Relaxed structures: RhZnSb

Films of RhZnSb with (110) faces were cut to different thicknesses. Each has the bulk's composition, and bare surfaces. Indices refer to the conventional cell of the ordered crystal (F-43m). The in-plane lattice was held at the bulk's, and all atoms relaxed.

RhZnSb (F-43m), relaxed in r2SCAN+D3(BJ):
{"group": "F-43m", "cell": {"a": 6.044}, "sites": [["Rh", "4a", 0, 0, 0], ["Sb", "4d", 0.25, 0.25, 0.75], ["Zn", "4c", 0.25, 0.25, 0.25]]}

The (110) surface of RhZnSb (F-43m), 4.3 Å film, relaxed in r2SCAN:
6
Lattice="6.0765 0 0 0 4.2967 0 0 0 15.1386" pbc="T T F"
Sb 1.623 0 6.349
Zn 4.4 0 6.734
Rh 3.092 2.148 6.74
Rh 0.054 0 8.399
Zn 1.361 2.148 8.404
Sb 4.661 2.148 8.789

The (110) surface of RhZnSb (F-43m), 4.3 Å film, relaxed in PBEsol:
6
Lattice="6.0488 0 0 0 4.2772 0 0 0 15.1386" pbc="T T F"
Sb 1.611 0 6.37
Zn 4.393 0 6.708
Rh 3.07 2.139 6.731
Rh 0.045 0 8.408
Zn 1.368 2.139 8.43
Sb 4.635 2.139 8.769

The (110) surface of RhZnSb (F-43m), 4.3 Å film, relaxed in r2SCAN+D3(BJ):
6
Lattice="6.0437 0 0 0 4.2736 0 0 0 15.1386" pbc="T T F"
Sb 1.599 0 6.347
Zn 4.394 0 6.713
Rh 3.073 2.137 6.728
Rh 0.051 0 8.41
Zn 1.372 2.137 8.426
Sb 4.621 2.137 8.792

The (110) surface of RhZnSb (F-43m), 8.6 Å film, relaxed in r2SCAN:
12
Lattice="6.0765 0 0 0 4.2967 0 0 0 19.4157" pbc="T T F"
Sb 1.576 0 6.356
Zn 4.416 0 6.641
Rh 3.013 2.148 6.661
Rh 0.055 0 8.511
Zn 1.553 2.148 8.673
Sb 4.579 2.148 8.707
Sb 1.541 0 10.709
Zn 4.591 0 10.742
Rh 3.093 2.148 10.904
Rh 6.051 0 12.754
Zn 1.377 2.148 12.775
Sb 4.615 2.148 13.06

The (110) surface of RhZnSb (F-43m), 8.6 Å film, relaxed in PBEsol:
12
Lattice="6.0488 0 0 0 4.2772 0 0 0 19.4157" pbc="T T F"
Sb 1.567 0 6.398
Zn 4.414 0 6.627
Rh 3.002 2.139 6.663
Rh 0.044 0 8.528
Zn 1.54 2.139 8.676
Sb 4.553 2.139 8.711
Sb 1.529 0 10.705
Zn 4.565 0 10.739
Rh 3.069 2.139 10.887
Rh 6.027 0 12.753
Zn 1.39 2.139 12.788
Sb 4.592 2.139 13.018

The (110) surface of RhZnSb (F-43m), 8.6 Å film, relaxed in r2SCAN+D3(BJ):
12
Lattice="6.0437 0 0 0 4.2736 0 0 0 19.4157" pbc="T T F"
Sb 1.552 0 6.348
Zn 4.409 0 6.623
Rh 2.999 2.137 6.66
Rh 0.052 0 8.516
Zn 1.549 2.137 8.677
Sb 4.549 2.137 8.71
Sb 1.527 0 10.706
Zn 4.571 0 10.739
Rh 3.074 2.137 10.9
Rh 6.02 0 12.756
Zn 1.387 2.137 12.792
Sb 4.574 2.137 13.067

The (110) surface of RhZnSb (F-43m), 12.8 Å film, relaxed in r2SCAN:
18
Lattice="6.0765 0 0 0 4.2967 0 0 0 23.6929" pbc="T T F"
Sb 1.558 0 6.393
Zn 4.434 0 6.644
Rh 3.017 2.148 6.607
Rh 0.049 0 8.564
Zn 1.54 2.148 8.621
Sb 4.569 2.148 8.668
Sb 1.531 0 10.742
Zn 4.568 0 10.737
Rh 3.039 2.148 10.825
Rh 0.001 0 12.868
Zn 1.53 2.148 12.955
Sb 4.569 2.148 12.951
Sb 1.531 0 15.025
Zn 4.578 0 15.072
Rh 3.087 2.148 15.129
Zn 1.396 2.148 17.049
Rh 6.055 0 17.086
Sb 4.596 2.148 17.3

The (110) surface of RhZnSb (F-43m), 12.8 Å film, relaxed in PBEsol:
18
Lattice="6.0488 0 0 0 4.2772 0 0 0 23.6929" pbc="T T F"
Sb 1.548 0 6.434
Zn 4.434 0 6.639
Rh 3.005 2.139 6.621
Rh 0.043 0 8.591
Zn 1.533 2.139 8.638
Sb 4.545 2.139 8.681
Sb 1.521 0 10.75
Zn 4.543 0 10.747
Rh 3.023 2.139 10.827
Rh 6.047 0 12.866
Zn 1.519 2.139 12.946
Sb 4.546 2.139 12.943
Sb 1.521 0 15.011
Zn 4.557 0 15.055
Rh 3.067 2.139 15.102
Rh 6.029 0 17.072
Zn 1.41 2.139 17.054
Sb 4.572 2.139 17.259

The (110) surface of RhZnSb (F-43m), 12.8 Å film, relaxed in r2SCAN+D3(BJ):
18
Lattice="6.0437 0 0 0 4.2736 0 0 0 23.6929" pbc="T T F"
Sb 1.538 0 6.404
Zn 4.437 0 6.629
Rh 3.008 2.137 6.608
Rh 0.045 0 8.581
Zn 1.536 2.137 8.627
Sb 4.538 2.137 8.679
Sb 1.515 0 10.748
Zn 4.541 0 10.739
Rh 3.015 2.137 10.828
Rh 6.037 0 12.865
Sb 4.537 2.137 12.945
Zn 1.52 2.137 12.954
Sb 1.516 0 15.014
Zn 4.558 0 15.066
Rh 3.067 2.137 15.112
Rh 6.03 0 17.085
Zn 1.415 2.137 17.064
Sb 4.56 2.137 17.289

The (110) surface of RhZnSb (F-43m), 17.1 Å film, relaxed in r2SCAN:
24
Lattice="6.0765 0 0 0 4.2967 0 0 0 27.9701" pbc="T T F"
Sb 1.546 0 6.374
Zn 4.433 0 6.648
Rh 3.011 2.148 6.608
Rh 0.054 0 8.571
Zn 1.534 2.148 8.611
Sb 4.585 2.148 8.651
Zn 4.575 0 10.742
Sb 1.525 0 10.754
Rh 3.041 2.148 10.79
Rh 0 0 12.889
Zn 1.516 2.148 12.92
Sb 4.563 2.148 12.929
Sb 1.525 0 15.041
Zn 4.554 0 15.05
Rh 3.038 2.148 15.081
Rh 0.003 0 17.18
Zn 1.536 2.148 17.228
Sb 4.563 2.148 17.217
Sb 1.547 0 19.319
Zn 4.572 0 19.359
Rh 3.092 2.148 19.399
Zn 1.394 2.148 21.322
Rh 6.049 0 21.362
Sb 4.584 2.148 21.596

The (110) surface of RhZnSb (F-43m), 17.1 Å film, relaxed in PBEsol:
24
Lattice="6.0488 0 0 0 4.2772 0 0 0 27.9701" pbc="T T F"
Sb 1.535 0 6.425
Rh 2.991 2.139 6.632
Zn 4.424 0 6.659
Rh 0.048 0 8.605
Zn 1.526 2.139 8.644
Sb 4.56 2.139 8.673
Sb 1.521 0 10.769
Zn 4.552 0 10.758
Rh 3.032 2.139 10.807
Rh 0 0 12.893
Zn 1.51 2.139 12.925
Sb 4.543 2.139 12.937
Sb 1.519 0 15.033
Zn 4.535 0 15.045
Rh 3.025 2.139 15.077
Rh 0.007 0 17.163
Zn 1.528 2.139 17.212
Sb 4.545 2.139 17.201
Sb 1.536 0 19.297
Zn 4.551 0 19.326
Rh 3.072 2.139 19.365
Rh 6.016 0 21.338
Zn 1.4 2.139 21.311
Sb 4.559 2.139 21.545

The (110) surface of RhZnSb (F-43m), 17.1 Å film, relaxed in r2SCAN+D3(BJ):
24
Lattice="6.0437 0 0 0 4.2736 0 0 0 27.9701" pbc="T T F"
Sb 1.524 0 6.391
Zn 4.43 0 6.648
Rh 2.997 2.137 6.621
Rh 0.053 0 8.598
Zn 1.531 2.137 8.63
Sb 4.554 2.137 8.67
Sb 1.514 0 10.768
Zn 4.549 0 10.754
Rh 3.022 2.137 10.802
Rh 0 0 12.892
Zn 1.51 2.137 12.927
Sb 4.535 2.137 12.935
Sb 1.513 0 15.036
Zn 4.532 0 15.043
Rh 3.021 2.137 15.078
Rh 0 0 17.168
Zn 1.527 2.137 17.216
Sb 4.536 2.137 17.202
Sb 1.532 0 19.3
Zn 4.553 0 19.34
Rh 3.074 2.137 19.372
Rh 6.019 0 21.349
Zn 1.408 2.137 21.322
Sb 4.546 2.137 21.58
